Relaxed structures: MnGaSi

Films of MnGaSi were cut with (001), (110) or (101) faces. Each has the bulk's composition, and bare surfaces. Indices refer to the conventional cell of the ordered crystal (I4/mmm). The in-plane lattice was held at the bulk's, and all atoms relaxed.

The (001) surface of MnGaSi (I4/mmm), 9.2 Å film, relaxed in r2SCAN:
6
Lattice="2.9408 0 0 0 2.9408 0 0 0 19.7118" pbc="T T F"
Ga 1.47 1.47 6.589
Mn 0 0 8.083
Si 1.47 1.47 9.164
Si 0 0 10.548
Mn 1.47 1.47 11.629
Ga 0 0 13.123

The (001) surface of MnGaSi (I4/mmm), 9.2 Å film, relaxed in PBEsol:
6
Lattice="2.9262 0 0 0 2.9262 0 0 0 19.7118" pbc="T T F"
Ga 1.463 1.463 6.575
Mn 0 0 8.073
Si 1.463 1.463 9.158
Si 0 0 10.554
Mn 1.463 1.463 11.639
Ga 0 0 13.137

The (110) surface of MnGaSi (I4/mmm), 8.3 Å film, spin-polarized, relaxed in r2SCAN (doubtful):
24
Lattice="4.1589 0 0 -2.0794 9.1619 0 0 0 19.2074" pbc="T T F"
Mn 2.079 2.674 6.394
Si 0 3.895 6.381
Si 2.079 5.267 6.381
Mn 0 6.488 6.394
Ga 0 1.213 6.657
Ga 2.079 7.949 6.657
Si 2.079 3.909 8.55
Si 0 5.253 8.55
Ga 2.079 1.216 8.633
Mn 0 2.861 8.556
Mn 2.079 6.301 8.556
Ga 0 7.946 8.633
Ga 0 1.216 10.574
Ga 2.079 7.946 10.574
Mn 2.079 2.861 10.651
Si 0 3.909 10.658
Si 2.079 5.253 10.658
Mn 0 6.301 10.651
Ga 2.079 1.213 12.551
Ga 0 7.949 12.551
Mn 0 2.674 12.813
Si 2.079 3.895 12.826
Si 0 5.267 12.826
Mn 2.079 6.488 12.813

The (110) surface of MnGaSi (I4/mmm), 8.3 Å film, spin-polarized, relaxed in PBEsol:
24
Lattice="4.1382 0 0 -2.0691 9.2201 0 0 0 19.2074" pbc="T T F"
Si 0 3.907 6.38
Si 2.069 5.313 6.38
Mn 2.069 2.797 6.546
Mn 0 6.423 6.546
Ga 0 1.272 6.594
Ga 2.069 7.948 6.594
Ga 2.069 1.235 8.617
Mn 0 2.869 8.566
Si 2.069 3.93 8.558
Si 0 5.29 8.558
Mn 2.069 6.351 8.566
Ga 0 7.985 8.617
Ga 0 1.235 10.59
Mn 2.069 2.869 10.642
Si 0 3.93 10.65
Si 2.069 5.29 10.65
Mn 0 6.351 10.642
Ga 2.069 7.985 10.59
Ga 2.069 1.272 12.613
Ga 0 7.948 12.613
Mn 0 2.797 12.662
Mn 2.069 6.423 12.662
Si 2.069 3.907 12.827
Si 0 5.313 12.827

The (101) surface of MnGaSi (I4/mmm), 8.7 Å film, spin-polarized, relaxed in r2SCAN (doubtful):
18
Lattice="2.9408 0 0 -1.4704 9.2792 0 0 0 20.7806" pbc="T T F"
Mn 0 2.856 6.255
Si 0 5.35 6.88
Ga 1.47 1.109 7.498
Ga 0 7.974 7.83
Si 1.47 3.691 8.089
Mn 1.47 6.103 8.531
Mn 0 2.387 9.334
Si 0 4.775 9.798
Ga 1.47 0.577 10.319
Ga 0 7.334 10.462
Si 1.47 3.137 10.983
Mn 1.47 5.525 11.447
Mn 0 1.808 12.25
Si 0 4.22 12.692
Ga 0 9.216 12.95
Ga 0 6.802 13.283
Si 1.47 2.561 13.901
Mn 1.47 5.055 14.525

The (101) surface of MnGaSi (I4/mmm), 8.7 Å film, spin-polarized, relaxed in PBEsol:
18
Lattice="2.9262 0 0 -1.4631 9.3355 0 0 0 20.7806" pbc="T T F"
Mn 0 2.924 6.412
Si 0 5.363 6.886
Ga 1.463 1.119 7.456
Ga 0 8.03 7.866
Si 1.463 3.735 8.105
Mn 1.463 6.133 8.533
Mn 0 2.406 9.321
Si 0 4.82 9.808
Ga 1.463 0.578 10.3
Ga 0 7.382 10.48
Si 1.463 3.139 10.972
Mn 1.463 5.553 11.459
Mn 0 1.827 12.248
Si 0 4.224 12.676
Ga 0 9.265 12.915
Ga 0 6.841 13.325
Si 1.463 2.596 13.894
Mn 1.463 5.036 14.368

The (101) surface of MnGaSi (I4/mmm), 8.7 Å film, spin-polarized, relaxed in r2SCAN+rVV10 (doubtful):
18
Lattice="2.933 0 0 -1.4665 9.2627 0 0 0 20.7806" pbc="T T F"
Mn 0 2.854 6.258
Si 0 5.35 6.879
Ga 1.467 1.111 7.505
Ga 0 7.966 7.841
Si 1.467 3.689 8.089
Mn 1.467 6.097 8.537
Mn 0 2.382 9.333
Si 0 4.767 9.8
Ga 1.467 0.575 10.317
Ga 0 7.322 10.463
Si 1.467 3.13 10.981
Mn 1.467 5.516 11.448
Mn 0 1.8 12.243
Si 0 4.208 12.692
Ga 0 9.194 12.94
Ga 0 6.786 13.275
Si 1.467 2.547 13.902
Mn 1.467 5.043 14.522
